Relaxed structures: Co2NF

In Co2NF, every N atom was replaced by P or As. Each began in the structure of Co2NF, and the atoms and the lattice relaxed within its symmetry.

Co2NF (R3m), spin-polarized, unstable to distortion according to a learned potential, relaxed in rev-vdW-DF2 (VASP):
{"group": "R3m", "cell": {"a": 2.996, "c": 16.997}, "sites": [["Co", "3a", 0, 0, 0.0221], ["Co", "3a", 0, 0, 0.4845], ["F", "3a", 0, 0, 0.6166], ["N", "3a", 0, 0, 0.1268]]}

Co2NF (R3m), spin-polarized, unstable to distortion according to a learned potential, relaxed in LDA (SIESTA):
{"group": "R3m", "cell": {"a": 2.914, "c": 16.63}, "sites": [["Co", "3a", 0, 0, 0.0234], ["Co", "3a", 0, 0, 0.4888], ["F", "3a", 0, 0, 0.6115], ["N", "3a", 0, 0, 0.1263]]}

Co2PF (R3m), spin-polarized, relaxed in LDA (SIESTA) (doubtful):
{"group": "R3m", "cell": {"a": 2.696, "c": 20.684}, "sites": [["Co", "3a", 0, 0, 0.4846], ["Co", "3a", 0, 0, 0.9861], ["F", "3a", 0, 0, 0.3918], ["P", "3a", 0, 0, 0.8875]]}
